Relaxed structures: HfTiAuCu

In HfTiAuCu, a fraction x of the Ti atoms was replaced by Zr. Every composition used one cell of 12 atoms with 3 of these sites, and the atoms and the lattice relaxed.

HfTiAuCu (started in P4mm), relaxed in BEEF-vdW (VASP):
{"group": "Cmm2", "cell": {"a": 4.705, "b": 4.707, "c": 6.23}, "sites": [["Au", "2a", 0, 0, 0.5239], ["Cu", "2b", 0, 0.5, 0.7628], ["Hf", "2a", 0, 0, 0.0015], ["Ti", "2b", 0, 0.5, 0.2876]]}

HfTiAuCu (P4mm), relaxed in r2SCAN+rVV10 (our DFT code):
{"group": "P4mm", "cell": {"a": 3.281, "c": 6.138}, "sites": [["Au", "1a", 0, 0, 0.526], ["Cu", "1b", 0.5, 0.5, 0.7592], ["Hf", "1a", 0, 0, 0.9991], ["Ti", "1b", 0.5, 0.5, 0.2915]]}

Hf3ZrTi2Au3Cu3 (Cmm2), relaxed in BEEF-vdW (VASP):
{"group": "Cmm2", "cell": {"a": 4.76, "b": 14.28, "c": 6.289}, "sites": [["Au", "2a", 0, 0, 0.5323], ["Au", "4e", 0, 0.3285, 0.5261], ["Cu", "2b", 0, 0.5, 0.7692], ["Cu", "4e", 0, 0.1652, 0.762], ["Hf", "2a", 0, 0, 0.9951], ["Hf", "4e", 0, 0.3306, 0.997], ["Ti", "4e", 0, 0.1669, 0.284], ["Zr", "2b", 0, 0.5, 0.2927]]}

Hf3ZrTi2Au3Cu3 (Cmm2), relaxed in r2SCAN+rVV10 (our DFT code):
{"group": "Cmm2", "cell": {"a": 4.694, "b": 14.09, "c": 6.196}, "sites": [["Au", "2a", 0, 0, 0.5339], ["Au", "4e", 0, 0.3284, 0.5286], ["Cu", "2b", 0, 0.5, 0.7666], ["Cu", "4e", 0, 0.1648, 0.7578], ["Hf", "2a", 0, 0, 0.9933], ["Hf", "4e", 0, 0.3306, 0.9945], ["Ti", "4e", 0, 0.1672, 0.2881], ["Zr", "2b", 0, 0.5, 0.2957]]}

Hf3ZrTi2Au3Cu3 (Cmm2), relaxed in HSE06 (our DFT code):
{"group": "Cmm2", "cell": {"a": 4.719, "b": 14.167, "c": 6.253}, "sites": [["Au", "2a", 0, 0, 0.5336], ["Au", "4e", 0, 0.3284, 0.5283], ["Cu", "2b", 0, 0.5, 0.7637], ["Cu", "4e", 0, 0.1648, 0.7553], ["Hf", "2a", 0, 0, 0.9958], ["Hf", "4e", 0, 0.3307, 0.9973], ["Ti", "4e", 0, 0.1673, 0.2876], ["Zr", "2b", 0, 0.5, 0.2973]]}

Hf3Zr2TiAu3Cu3 (Cmm2), relaxed in PBEsol (our DFT code) (doubtful: it relaxed to a cell whose proportions differ from the given one's by over 8%):
{"group": "Cmm2", "cell": {"a": 4.72, "b": 14.16, "c": 6.246}, "sites": [["Au", "2a", 0, 0, 0.5337], ["Au", "4e", 0, 0.3375, 0.535], ["Cu", "2b", 0, 0.5, 0.7563], ["Cu", "4e", 0, 0.1684, 0.7638], ["Hf", "2a", 0, 0, 0.9915], ["Hf", "4e", 0, 0.3362, 0.9891], ["Ti", "2b", 0, 0.5, 0.286], ["Zr", "4e", 0, 0.166, 0.292]]}

Hf3Zr2TiAu3Cu3 (Cmm2), relaxed in r2SCAN+rVV10 (our DFT code):
{"group": "Cmm2", "cell": {"a": 4.743, "b": 14.228, "c": 6.265}, "sites": [["Au", "2a", 0, 0, 0.534], ["Au", "4e", 0, 0.3376, 0.5353], ["Cu", "2b", 0, 0.5, 0.7561], ["Cu", "4e", 0, 0.1686, 0.7645], ["Hf", "2a", 0, 0, 0.9905], ["Hf", "4e", 0, 0.3362, 0.9885], ["Ti", "2b", 0, 0.5, 0.2852], ["Zr", "4e", 0, 0.1659, 0.2925]]}

Hf3Zr2TiAu3Cu3 (Cmm2), relaxed in HSE06 (our DFT code):
{"group": "Cmm2", "cell": {"a": 4.77, "b": 14.321, "c": 6.314}, "sites": [["Au", "2a", 0, 0, 0.5335], ["Au", "4e", 0, 0.3376, 0.5348], ["Cu", "2b", 0, 0.5, 0.7537], ["Cu", "4e", 0, 0.1686, 0.7617], ["Hf", "2a", 0, 0, 0.9934], ["Hf", "4e", 0, 0.3363, 0.9912], ["Ti", "2b", 0, 0.5, 0.2838], ["Zr", "4e", 0, 0.1658, 0.2938]]}

HfZrAuCu (Cmm2), relaxed in r2SCAN (our DFT code):
{"group": "Cmm2", "cell": {"a": 4.803, "b": 4.806, "c": 6.36}, "sites": [["Au", "2a", 0, 0, 0.5387], ["Cu", "2b", 0, 0.5, 0.7627], ["Hf", "2a", 0, 0, 0.9844], ["Zr", "2b", 0, 0.5, 0.2899]]}

HfZrAuCu (Cmm2), relaxed in PBEsol (our DFT code) (doubtful: it relaxed to a cell whose proportions differ from the given one's by over 8%):
{"group": "Cmm2", "cell": {"a": 4.754, "b": 4.755, "c": 6.328}, "sites": [["Au", "2a", 0, 0, 0.5391], ["Cu", "2b", 0, 0.5, 0.7617], ["Hf", "2a", 0, 0, 0.9852], ["Zr", "2b", 0, 0.5, 0.2899]]}

HfZrAuCu (Cmm2), relaxed in BEEF-vdW (VASP):
{"group": "Cmm2", "cell": {"a": 4.844, "b": 4.845, "c": 6.432}, "sites": [["Au", "2a", 0, 0, 0.5368], ["Cu", "2b", 0, 0.5, 0.7658], ["Hf", "2a", 0, 0, 0.9867], ["Zr", "2b", 0, 0.5, 0.2865]]}

HfZrAuCu (Cmm2), relaxed in r2SCAN+rVV10 (our DFT code):
{"group": "Cmm2", "cell": {"a": 4.781, "b": 4.783, "c": 6.343}, "sites": [["Au", "2a", 0, 0, 0.5392], ["Cu", "2b", 0, 0.5, 0.7622], ["Hf", "2a", 0, 0, 0.9844], ["Zr", "2b", 0, 0.5, 0.2899]]}

HfZrAuCu (started in Cmm2), relaxed in HSE06 (our DFT code):
{"group": "P4mm", "cell": {"a": 3.408, "c": 6.375}, "sites": [["Au", "1a", 0, 0, 0.4618], ["Cu", "1b", 0.5, 0.5, 0.2403], ["Hf", "1a", 0, 0, 0.0127], ["Zr", "1b", 0.5, 0.5, 0.7093]]}
